Crystal record: Ca2HgI4 (R-3m)

The starting structure is a calculated one from the Alexandria database (agm005916378).

r2SCAN+rVV10: meta-GGA DFT (our DFT code), gave the structure
HSE06: hybrid DFT (VASP), at the r2SCAN+rVV10 geometry
rVV10: plane-wave DFT (our DFT code), relaxed for itself

Computing times, on virtual CPUs of a shared AMD EPYC server
Method | k-points | One run
r2SCAN+rVV10 (our DFT code) | 6×6×6 | 55 s on 1 CPU
r2SCAN+rVV10 (VASP) | 6×6×6 | not given
rVV10 (our DFT code) | 6×6×6 | 40 s on 1 CPU
r2SCAN (VASP) | 6×6×6 | not given
HSE06 (VASP) | 3×3×3 | not given
DD-r2SCANH (our DFT code) | 3×3×3 | 35 s on 2 CPUs
One run is the wall time to compute the 7-atom cell from scratch, at fixed geometry with those k-points, plus any analysis of its bands, orbitals and charges, which differs between methods. One run of DD-r2SCANH (our DFT code) leaves out the run for its permittivity.

Spin-orbit coupling is left out of the properties listed below, though the crystal holds Hg and I. The formation energy's elemental references include the I2 molecule.

{"space_group": "R-3m (No. 166, hexagonal axes)", "abc_angstrom": [4.436, 4.436, 49.738], "angles": [90, 90, 120], "sites": [["Ca", "6c", 0, 0, 0.4295], ["I", "6c", 0, 0, 0.1321], ["I", "6c", 0, 0, 0.2731], ["Hg", "3a", 0, 0, 0]]}

Ca has 6 I at 3.12 Å; Hg has 6 I at 3.94 Å.

Property | r2SCAN+rVV10 | HSE06 | rVV10
Band gap (eV) | 3.47 | 3.96 | 2.95
Formation energy (eV/atom) | −1.759 | n/a | −1.670
Volume per atom (Å³) | 40.37 | n/a | 40.31
Bulk modulus (GPa) | n/a | n/a | 14
Harmonic-mean electron mass (m_e) | 0.817 | n/a | 0.829
Harmonic-mean hole mass (m_e) | 4.72 | n/a | 0.62

In r2SCAN+rVV10 the gap is indirect; the valence edge is mainly Hg s; the conduction edge is mainly Ca d. VdW-DF2 in the program VASP disagrees on the volume per atom, giving 45.20 Å³. Local-orbital LDA in the program SIESTA disagrees on the volume per atom, giving 35.90 Å³.

At 0 K, r2SCAN+rVV10 finds no imaginary vibration at the zone centre.